SnZnO2 (Cm)

The starting structure is that of SnO (P4/nmm), with 1/2 of the Sn replaced by Zn in one ordered arrangement.

Method
We optimised the atoms and lattice with plane-wave PBE+D3(BJ) in VASP, keeping the symmetry. We then ran the hybrid HSE06@PBE (GPAW) and r2SCAN+D3(BJ) (VASP) on the result. For comparison we relaxed it with the machine-learned potential SevenNet-0+D3(BJ).

Computing times, on virtual CPUs of a shared server
Method | k-points | One run
PBE+D3(BJ) (VASP) | 6×6×5 | not given
r2SCAN+D3(BJ) (VASP) | 6×6×5 | not given
HSE06@PBE (GPAW) | 3×3×3 | 7 min on 6 CPUs
SevenNet-0+D3(BJ) | n/a | under 1 s on 1 CPU
One run is the wall time to compute the 12-atom cell from scratch, at fixed geometry with those k-points, plus any analysis of its bands, orbitals and charges, which differs between methods.

Structure
data_SnZnO2
_symmetry_space_group_name_H-M 'Cm'
_symmetry_Int_Tables_number 8
_cell_length_a 14.026
_cell_length_b 5.412
_cell_length_c 5.209
_cell_angle_alpha 90
_cell_angle_beta 98.02
_cell_angle_gamma 90
loop_
_atom_site_label
_atom_site_fract_x
_atom_site_fract_y
_atom_site_fract_z
O1 0.4176 0.2529 0.3364
O2 0.2514 0.2526 0.0011
O3 0.0822 0.2501 0.6581
Zn1 0.3603 0 0.0341
Zn2 0.1407 0 0.9541
Zn3 0.7005 0 0.713
Sn1 0.0406 0 0.3468
Sn2 0.7908 0 0.3065
Sn3 0.4648 0 0.6544

Stability
At 0 K, SevenNet-0+D3(BJ) finds it unstable against strain.

Properties
Property | Method and value
Band gap (eV) | PBE+D3(BJ) gives 1.19, HSE06@PBE gives 2.24, r2SCAN+D3(BJ) gives 1.66
Formation energy (eV/atom) | PBE+D3(BJ) gives −1.323, SevenNet-0+D3(BJ) gives −1.302
Volume per atom (Å³) | PBE+D3(BJ) gives 16.32, SevenNet-0+D3(BJ) gives 16.08
Harmonic-mean electron mass (m_e) | PBE+D3(BJ) gives 0.206
Harmonic-mean hole mass (m_e) | PBE+D3(BJ) gives 0.36

In PBE+D3(BJ) the gap is direct; the conduction edge is mainly Zn s and O s.